Relaxed structures: W4BS

In W4BS, every S atom was replaced by O, Se or Te. Each began in the structure of W4BS, and the atoms and the lattice relaxed within its symmetry.

W4BSe (I-4m2), held on the lattice of W4BS, relaxed in PBE (GPAW):
{"group": "I-4m2", "cell": {"a": 4.587, "c": 8.185}, "sites": [["B", "2d", 0, 0.5, 0.75], ["Se", "2b", 0, 0, 0.5], ["W", "4e", 0, 0, 0.2046], ["W", "4f", 0, 0.5, 0.0232]]}
